Relaxed structures: La2Pd2Bi

One point defect at a time was put into La2Pd2Bi: Pd vacancy; Bi-on-La antisite; Bi vacancy. The perfect cell has 30 atoms. Its lattice was held, and the atoms relaxed.

A neutral Pd vacancy in La2Pd2Bi (P4/mbm), 30-atom cell, relaxed in r2SCAN:
{"group": "Amm2", "cell": {"a": 12.302, "b": 11.153, "c": 11.153}, "sites": [["Bi", "4d", 0, 0.245, 0.754], ["Bi", "8f", 0.3332, 0.2494, 0.2502], ["La", "2b", 0.5, 0, 0.3203], ["La", "2b", 0.5, 0, 0.6801], ["La", "4c", 0.1641, 0, 0.3164], ["La", "4c", 0.1681, 0, 0.6825], ["La", "4e", 0.5, 0.1813, 0.9995], ["La", "8f", 0.1665, 0.1821, 0.0027], ["Pd", "2a", 0, 0, 0.101], ["Pd", "4c", 0.3297, 0, 0.8782], ["Pd", "4c", 0.3335, 0, 0.1227], ["Pd", "4d", 0, 0.1219, 0.5002], ["Pd", "8f", 0.3303, 0.1222, 0.5007]]}

A neutral Pd vacancy in La2Pd2Bi (P4/mbm), 30-atom cell, relaxed in PBEsol:
{"group": "Amm2", "cell": {"a": 11.762, "b": 11.178, "c": 11.178}, "sites": [["Bi", "4d", 0, 0.2472, 0.7525], ["Bi", "8f", 0.3334, 0.2499, 0.2505], ["La", "2b", 0.5, 0, 0.3233], ["La", "2b", 0.5, 0, 0.6766], ["La", "4c", 0.1648, 0, 0.3196], ["La", "4c", 0.1668, 0, 0.6798], ["La", "4e", 0.5, 0.1788, 0.9998], ["La", "8f", 0.1666, 0.1783, 0.002], ["Pd", "2a", 0, 0, 0.1065], ["Pd", "4c", 0.3315, 0, 0.877], ["Pd", "4c", 0.3339, 0, 0.1227], ["Pd", "4d", 0, 0.1227, 0.5007], ["Pd", "8f", 0.3299, 0.1228, 0.5006]]}

A neutral Bi-on-La antisite in La2Pd2Bi (P4/mbm), 30-atom cell, relaxed in r2SCAN (doubtful: the result may have an error that comes from the set-up or the analysis):
{"group": "Amm2", "cell": {"a": 12.302, "b": 11.153, "c": 11.153}, "sites": [["Bi", "2a", 0, 0, 0.6399], ["Bi", "4e", 0.5, 0.2448, 0.7543], ["Bi", "8f", 0.1658, 0.2404, 0.2553], ["La", "2a", 0, 0, 0.3221], ["La", "4c", 0.3226, 0, 0.6874], ["La", "4c", 0.3394, 0, 0.3268], ["La", "4d", 0, 0.1808, 0.0008], ["La", "8f", 0.3342, 0.1786, 0.0036], ["Pd", "2b", 0.5, 0, 0.1236], ["Pd", "2b", 0.5, 0, 0.8774], ["Pd", "4c", 0.1394, 0, 0.8645], ["Pd", "4c", 0.1715, 0, 0.1125], ["Pd", "4e", 0.5, 0.1222, 0.5105], ["Pd", "8f", 0.1694, 0.1248, 0.497]]}

A neutral Bi-on-La antisite in La2Pd2Bi (P4/mbm), 30-atom cell, relaxed in PBEsol (doubtful: the result may have an error that comes from the set-up or the analysis):
{"group": "Amm2", "cell": {"a": 11.762, "b": 11.178, "c": 11.178}, "sites": [["Bi", "2a", 0, 0, 0.6446], ["Bi", "4e", 0.5, 0.2463, 0.7527], ["Bi", "8f", 0.1648, 0.2453, 0.2549], ["La", "2a", 0, 0, 0.3224], ["La", "4c", 0.3235, 0, 0.6847], ["La", "4c", 0.3384, 0, 0.3276], ["La", "4d", 0, 0.1796, 0.0043], ["La", "8f", 0.3342, 0.1762, 0.0022], ["Pd", "2b", 0.5, 0, 0.1241], ["Pd", "2b", 0.5, 0, 0.8772], ["Pd", "4c", 0.1395, 0, 0.8674], ["Pd", "4c", 0.1707, 0, 0.1158], ["Pd", "4e", 0.5, 0.1225, 0.5085], ["Pd", "8f", 0.1686, 0.1248, 0.4953]]}

A neutral Bi vacancy in La2Pd2Bi (P4/mbm), 30-atom cell, relaxed in r2SCAN (doubtful: the result may have an error that comes from the set-up or the analysis):
{"group": "P4/m", "cell": {"a": 7.886, "c": 12.302}, "sites": [["Bi", "1c", 0.5, 0.5, 0], ["Bi", "2g", 0, 0, 0.3226], ["Bi", "2h", 0.5, 0.5, 0.3348], ["La", "4k", 0.1793, 0.6809, 0.5], ["La", "8l", 0.1828, 0.677, 0.1655], ["Pd", "4j", 0.128, 0.3825, 0], ["Pd", "8l", 0.1223, 0.377, 0.3328]]}

A neutral Bi vacancy in La2Pd2Bi (P4/mbm), 30-atom cell, relaxed in PBEsol (doubtful: the result may have an error that comes from the set-up or the analysis):
{"group": "P4/m", "cell": {"a": 7.904, "c": 11.762}, "sites": [["Bi", "1c", 0.5, 0.5, 0], ["Bi", "2g", 0, 0, 0.3224], ["Bi", "2h", 0.5, 0.5, 0.3353], ["La", "4k", 0.1757, 0.6813, 0.5], ["La", "8l", 0.1782, 0.6782, 0.1659], ["Pd", "4j", 0.1306, 0.3848, 0], ["Pd", "8l", 0.1229, 0.3774, 0.3325]]}
